Relaxed structures: LaRhSn2

Films of LaRhSn2 with (001) faces were cut to different thicknesses. Each has the bulk's composition, and bare surfaces. The in-plane lattice was held at the bulk's, and all atoms relaxed.

LaRhSn2 (Cmcm), relaxed in r2SCAN:
{"group": "Cmcm", "cell": {"a": 4.581, "b": 18.821, "c": 4.623}, "sites": [["La", "4c", 0, 0.1115, 0.75], ["Rh", "4c", 0, 0.3202, 0.75], ["Sn", "4c", 0, 0.2509, 0.25], ["Sn", "4c", 0, 0.4556, 0.75]]}

LaRhSn2 (Cmcm), relaxed in PBEsol:
{"group": "Cmcm", "cell": {"a": 4.513, "b": 18.73, "c": 4.586}, "sites": [["La", "4c", 0, 0.112, 0.75], ["Rh", "4c", 0, 0.321, 0.75], ["Sn", "4c", 0, 0.2511, 0.25], ["Sn", "4c", 0, 0.4561, 0.75]]}

The (001) surface of LaRhSn2 (Cmcm), 4.6 Å film, relaxed in r2SCAN:
8
Lattice="9.6852 -0.023 0 -1.073 4.4541 0 0 0 15.2931" pbc="T T F"
Sn 4.502 3.441 6.038
Sn 8.319 2.004 6.441
La 1.978 0.476 6.676
Rh 5.73 1.38 7.231
Rh 2.882 3.051 8.062
La 6.635 3.955 8.617
Sn 0.293 2.427 8.852
Sn 4.11 0.99 9.255

The (001) surface of LaRhSn2 (Cmcm), 4.6 Å film, relaxed in PBEsol:
8
Lattice="9.6328 -0.0005 0 -1.057 4.3876 0 0 0 15.2931" pbc="T T F"
Sn 4.551 3.417 6.026
Sn 8.265 1.991 6.433
La 2.006 0.483 6.658
Rh 5.704 1.374 7.282
Rh 2.871 3.013 8.012
La 6.569 3.904 8.635
Sn 0.311 2.396 8.86
Sn 4.025 0.97 9.267

The (001) surface of LaRhSn2 (Cmcm), 6.9 Å film, relaxed in r2SCAN:
12
Lattice="9.6852 -0.023 0 -1.073 4.4541 0 0 0 17.5862" pbc="T T F"
Sn 8.442 2.034 6.306
Sn 4.059 3.334 6.4
Rh 5.909 1.424 6.604
La 2.008 0.484 6.764
Sn 4.573 1.102 8.793
Sn 0.084 2.377 8.793
Rh 2.65 2.995 8.793
La 6.592 3.944 8.793
La 2.008 0.484 10.822
Rh 5.909 1.424 10.982
Sn 4.059 3.334 11.186
Sn 8.442 2.034 11.28

The (001) surface of LaRhSn2 (Cmcm), 6.9 Å film, relaxed in PBEsol:
12
Lattice="9.6328 -0.0005 0 -1.057 4.3876 0 0 0 17.5862" pbc="T T F"
Sn 8.424 2.029 6.289
Sn 4.04 3.294 6.416
Rh 5.905 1.422 6.633
La 1.999 0.482 6.808
Sn 4.542 1.094 8.793
Sn 0.057 2.335 8.793
Rh 2.614 2.951 8.793
La 6.548 3.898 8.793
La 1.999 0.482 10.778
Rh 5.905 1.422 10.953
Sn 4.04 3.294 11.171
Sn 8.424 2.029 11.297

The (001) surface of LaRhSn2 (Cmcm), 9.2 Å film, relaxed in r2SCAN:
16
Lattice="9.6852 -0.023 0 -1.073 4.4541 0 0 0 19.8793" pbc="T T F"
Sn 8.538 2.057 6.301
Sn 4.174 3.362 6.344
Rh 6.018 1.45 6.641
La 2.096 0.505 6.762
Rh 2.758 3.021 8.667
La 6.651 3.959 8.694
Sn 4.649 1.12 8.842
Sn 0.227 2.411 8.77
Sn 3.963 3.311 11.038
Sn 8.385 2.02 11.109
La 1.961 0.472 11.185
Rh 5.854 1.41 11.213
La 6.516 3.926 13.117
Rh 2.595 2.981 13.239
Sn 4.438 1.069 13.535
Sn 0.075 2.374 13.578

The (001) surface of LaRhSn2 (Cmcm), 9.2 Å film, relaxed in PBEsol:
16
Lattice="9.6328 -0.0005 0 -1.057 4.3876 0 0 0 19.8793" pbc="T T F"
Sn 8.523 2.053 6.299
Sn 4.166 3.325 6.367
Rh 6.023 1.451 6.684
La 2.104 0.507 6.811
Rh 2.736 2.98 8.667
La 6.618 3.916 8.706
Sn 0.219 2.374 8.776
Sn 4.631 1.116 8.856
Sn 3.945 3.271 11.023
Sn 8.356 2.013 11.103
La 1.958 0.472 11.174
Rh 5.84 1.407 11.212
La 6.472 3.88 13.069
Rh 2.552 2.936 13.195
Sn 4.41 1.062 13.513
Sn 0.053 2.334 13.58
